Crystal record: Mg2NbPd3 (P4/mmm)

The starting structure is a calculated one from the Alexandria database (agm005789426).

Method
The geometry is from r2SCAN (our DFT code, 500 eV cutoff) under symmetry constraints. Values from PBEsol (our DFT code) and the machine-learned potential PET-MAD-S 1.6 follow a separate relaxation.

Computing times, on virtual CPUs of a shared AMD EPYC server
Method | k-points | One run
r2SCAN (our DFT code) | 14×14×4 | 52 s on 1 CPU
r2SCAN (VASP) | 14×14×4 | not given
PBEsol (our DFT code) | 14×14×4 | 36 s on 1 CPU
r2SCAN+D3(BJ)-ATM (our DFT code) | 14×14×4 | 31 s on 1 CPU
HSE06 (our DFT code) | 13×13×4 | 32 s on 8 CPUs
PET-MAD-S 1.6 | n/a | under 1 s on 1 CPU
One run is the wall time to compute the 6-atom cell from scratch, at fixed geometry with those k-points, plus any analysis of its bands, orbitals and charges, which differs between methods.

The density of states is a broadened average over interpolated bands, and can be 20% or more from the value at the Fermi level itself.

Structure
data_Mg2NbPd3
_symmetry_space_group_name_H-M 'P4/mmm'
_symmetry_Int_Tables_number 123
_cell_length_a 2.943
_cell_length_b 2.943
_cell_length_c 10.903
_cell_angle_alpha 90
_cell_angle_beta 90
_cell_angle_gamma 90
loop_
_atom_site_label
_atom_site_fract_x
_atom_site_fract_y
_atom_site_fract_z
Mg1 0 0 0.3387
Nb1 0 0 0
Pd1 0.5 0.5 0.5
Pd2 0.5 0.5 0.1757

Properties
Property | r2SCAN | PBEsol | PET-MAD-S 1.6
Formation energy (eV/atom) | −0.562 | −0.559 | −0.563
Volume per atom (Å³) | 15.74 | 15.52 | 15.87
Bulk modulus (GPa) | n/a | 132 | 110
Density of states at E_F (states/eV per atom) | 0.38 | 0.42 | n/a
Shear modulus (GPa) | n/a | 59 | 45
Debye temperature from elasticity (K) | n/a | 359 | 314
Highest phonon at Γ (cm⁻¹) | n/a | 293 | 290

It has no band gap in r2SCAN, and the states at the Fermi level are mainly Nb d and Pd d. It has none in HSE06 either.

Stability
At 0 K, PBEsol finds no imaginary vibration at the zone centre.